Relaxed structures: AgAuS

Biaxial strain was applied to AgAuS in the (001) plane. Positive strain is tensile. Indices refer to the conventional cell of the ordered crystal (Fddd). The atoms and the rest of the lattice relaxed, so that the only stress is the imposed one.

AgAuS (Fddd), -2.4% biaxial strain in the (001) plane, relaxed in PBEsol (VASP):
{"group": "Fddd", "origin": 2, "cell": {"a": 9.325, "b": 9.746, "c": 10.604}, "sites": [["Ag", "16g", 0.125, 0.125, 0.2836], ["Au", "16d", 0, 0, 0.5], ["S", "16e", 0.0943, 0.375, 0.375]]}

AgAuS (Fddd), -1.2% biaxial strain in the (001) plane, relaxed in PBEsol (VASP):
{"group": "Fddd", "origin": 2, "cell": {"a": 9.44, "b": 9.865, "c": 10.364}, "sites": [["Ag", "16g", 0.125, 0.125, 0.2808], ["Au", "16d", 0, 0, 0.5], ["S", "16e", 0.0953, 0.375, 0.375]]}

AgAuS (Fddd), +1.2% biaxial strain in the (001) plane, relaxed in PBEsol (VASP):
{"group": "Fddd", "origin": 2, "cell": {"a": 9.669, "b": 9.932, "c": 10.105}, "sites": [["Ag", "16f", 0.125, 0.2762, 0.625], ["Au", "16c", 0, 0, 0], ["S", "16e", 0.0972, 0.375, 0.875]]}

AgAuS (Fddd), +2.4% biaxial strain in the (001) plane, relaxed in PBEsol (VASP):
{"group": "Fddd", "origin": 2, "cell": {"a": 9.752, "b": 9.784, "c": 10.225}, "sites": [["Ag", "16e", 0.0251, 0.375, 0.375], ["Au", "16d", 0, 0, 0.5], ["S", "16f", 0.125, 0.348, 0.125]]}

AgAuS (Fddd), +2.4% biaxial strain in the (001) plane, other dimensions held, relaxed in PBEsol (VASP):
{"group": "Fddd", "origin": 2, "cell": {"a": 9.784, "b": 10.137, "c": 10.225}, "sites": [["Ag", "16f", 0.125, 0.2771, 0.625], ["Au", "16c", 0, 0, 0], ["S", "16e", 0.1, 0.375, 0.875]]}
